Relaxed structures: AlBN2

Biaxial strain was applied to AlBN2 in the (0001) plane. Positive strain is tensile. Indices refer to the conventional cell of the ordered crystal (R3m). On the cubic axes of the simpler crystal in which B and Al aren't told apart, (0001) is of the type {111}. The atoms and the rest of the lattice relaxed, so that the only stress is the imposed one.

AlBN2 (R3m), relaxed in LDA (VASP):
{"group": "R3m", "cell": {"a": 2.825, "c": 27.813}, "sites": [["Al", "3a", 0, 0, 0.7551], ["Al", "3a", 0, 0, 0.9953], ["B", "3a", 0, 0, 0.243], ["B", "3a", 0, 0, 0.5028], ["N", "3a", 0, 0, 0.1883], ["N", "3a", 0, 0, 0.4485], ["N", "3a", 0, 0, 0.6889], ["N", "3a", 0, 0, 0.928]]}

AlBN2 (R3m), relaxed in MS2 (VASP):
{"group": "R3m", "cell": {"a": 2.84, "c": 27.893}, "sites": [["Al", "3a", 0, 0, 0.7552], ["Al", "3a", 0, 0, 0.9955], ["B", "3a", 0, 0, 0.243], ["B", "3a", 0, 0, 0.5027], ["N", "3a", 0, 0, 0.1883], ["N", "3a", 0, 0, 0.4482], ["N", "3a", 0, 0, 0.6889], ["N", "3a", 0, 0, 0.9282]]}

AlBN2 (R3m), -1.5% biaxial strain in the (0001) plane, relaxed in PBEsol (Quantum ESPRESSO):
{"group": "R3m", "cell": {"a": 2.801, "c": 28.11}, "sites": [["Al", "3a", 0, 0, 0.7549], ["Al", "3a", 0, 0, 0.9949], ["B", "3a", 0, 0, 0.2429], ["B", "3a", 0, 0, 0.5029], ["N", "3a", 0, 0, 0.1884], ["N", "3a", 0, 0, 0.4489], ["N", "3a", 0, 0, 0.6892], ["N", "3a", 0, 0, 0.9279]]}

AlBN2 (R3m), -1.5% biaxial strain in the (0001) plane, relaxed in LDA (VASP):
{"group": "R3m", "cell": {"a": 2.783, "c": 27.932}, "sites": [["Al", "3a", 0, 0, 0.7549], ["Al", "3a", 0, 0, 0.9949], ["B", "3a", 0, 0, 0.2429], ["B", "3a", 0, 0, 0.5029], ["N", "3a", 0, 0, 0.1884], ["N", "3a", 0, 0, 0.4489], ["N", "3a", 0, 0, 0.6892], ["N", "3a", 0, 0, 0.9279]]}

AlBN2 (R3m), -1.5% biaxial strain in the (0001) plane, relaxed in MS2 (VASP):
{"group": "R3m", "cell": {"a": 2.797, "c": 28.011}, "sites": [["Al", "3a", 0, 0, 0.7549], ["Al", "3a", 0, 0, 0.9952], ["B", "3a", 0, 0, 0.243], ["B", "3a", 0, 0, 0.5028], ["N", "3a", 0, 0, 0.1884], ["N", "3a", 0, 0, 0.4485], ["N", "3a", 0, 0, 0.6891], ["N", "3a", 0, 0, 0.9281]]}

AlBN2 (R3m), +1.5% biaxial strain in the (0001) plane, relaxed in PBEsol (Quantum ESPRESSO):
{"group": "R3m", "cell": {"a": 2.886, "c": 27.874}, "sites": [["Al", "3a", 0, 0, 0.7554], ["Al", "3a", 0, 0, 0.9956], ["B", "3a", 0, 0, 0.243], ["B", "3a", 0, 0, 0.5026], ["N", "3a", 0, 0, 0.1883], ["N", "3a", 0, 0, 0.4482], ["N", "3a", 0, 0, 0.6888], ["N", "3a", 0, 0, 0.928]]}

AlBN2 (R3m), +1.5% biaxial strain in the (0001) plane, relaxed in LDA (VASP):
{"group": "R3m", "cell": {"a": 2.867, "c": 27.696}, "sites": [["Al", "3a", 0, 0, 0.7554], ["Al", "3a", 0, 0, 0.9956], ["B", "3a", 0, 0, 0.2431], ["B", "3a", 0, 0, 0.5027], ["N", "3a", 0, 0, 0.1883], ["N", "3a", 0, 0, 0.4482], ["N", "3a", 0, 0, 0.6887], ["N", "3a", 0, 0, 0.928]]}

AlBN2 (R3m), +1.5% biaxial strain in the (0001) plane, relaxed in MS2 (VASP):
{"group": "R3m", "cell": {"a": 2.883, "c": 27.776}, "sites": [["Al", "3a", 0, 0, 0.0042], ["Al", "3a", 0, 0, 0.2446], ["B", "3a", 0, 0, 0.4974], ["B", "3a", 0, 0, 0.7569], ["N", "3a", 0, 0, 0.0717], ["N", "3a", 0, 0, 0.3113], ["N", "3a", 0, 0, 0.5521], ["N", "3a", 0, 0, 0.8117]]}

AlBN2 (R3m), +3% biaxial strain in the (0001) plane, relaxed in PBEsol (Quantum ESPRESSO):
{"group": "R3m", "cell": {"a": 2.929, "c": 27.76}, "sites": [["Al", "3a", 0, 0, 0.004], ["Al", "3a", 0, 0, 0.2444], ["B", "3a", 0, 0, 0.4975], ["B", "3a", 0, 0, 0.7569], ["N", "3a", 0, 0, 0.0719], ["N", "3a", 0, 0, 0.3114], ["N", "3a", 0, 0, 0.5521], ["N", "3a", 0, 0, 0.8118]]}

AlBN2 (R3m), +3% biaxial strain in the (0001) plane, relaxed in LDA (VASP):
{"group": "R3m", "cell": {"a": 2.91, "c": 27.581}, "sites": [["Al", "3a", 0, 0, 0.004], ["Al", "3a", 0, 0, 0.2444], ["B", "3a", 0, 0, 0.4975], ["B", "3a", 0, 0, 0.7569], ["N", "3a", 0, 0, 0.0719], ["N", "3a", 0, 0, 0.3114], ["N", "3a", 0, 0, 0.5521], ["N", "3a", 0, 0, 0.8118]]}

AlBN2 (R3m), +3% biaxial strain in the (0001) plane, relaxed in MS2 (VASP):
{"group": "R3m", "cell": {"a": 2.925, "c": 27.664}, "sites": [["Al", "3a", 0, 0, 0.0039], ["Al", "3a", 0, 0, 0.2444], ["B", "3a", 0, 0, 0.4975], ["B", "3a", 0, 0, 0.7568], ["N", "3a", 0, 0, 0.0716], ["N", "3a", 0, 0, 0.3115], ["N", "3a", 0, 0, 0.5524], ["N", "3a", 0, 0, 0.8118]]}

AlBN2 (R3m), +3% biaxial strain in the (0001) plane, other dimensions held, relaxed in PBEsol (Quantum ESPRESSO):
{"group": "R3m", "cell": {"a": 2.929, "c": 27.991}, "sites": [["Al", "3a", 0, 0, 0.0041], ["Al", "3a", 0, 0, 0.2444], ["B", "3a", 0, 0, 0.4976], ["B", "3a", 0, 0, 0.7571], ["N", "3a", 0, 0, 0.0719], ["N", "3a", 0, 0, 0.3113], ["N", "3a", 0, 0, 0.552], ["N", "3a", 0, 0, 0.8117]]}

AlBN2 (R3m), +3% biaxial strain in the (0001) plane, other dimensions held, relaxed in LDA (VASP):
{"group": "R3m", "cell": {"a": 2.91, "c": 27.813}, "sites": [["Al", "3a", 0, 0, 0.0041], ["Al", "3a", 0, 0, 0.2444], ["B", "3a", 0, 0, 0.4975], ["B", "3a", 0, 0, 0.757], ["N", "3a", 0, 0, 0.0719], ["N", "3a", 0, 0, 0.3113], ["N", "3a", 0, 0, 0.552], ["N", "3a", 0, 0, 0.8117]]}

AlBN2 (R3m), +3% biaxial strain in the (0001) plane, other dimensions held, relaxed in MS2 (VASP):
{"group": "R3m", "cell": {"a": 2.925, "c": 27.893}, "sites": [["Al", "3a", 0, 0, 0.0039], ["Al", "3a", 0, 0, 0.2444], ["B", "3a", 0, 0, 0.4976], ["B", "3a", 0, 0, 0.757], ["N", "3a", 0, 0, 0.0716], ["N", "3a", 0, 0, 0.3114], ["N", "3a", 0, 0, 0.5523], ["N", "3a", 0, 0, 0.8118]]}
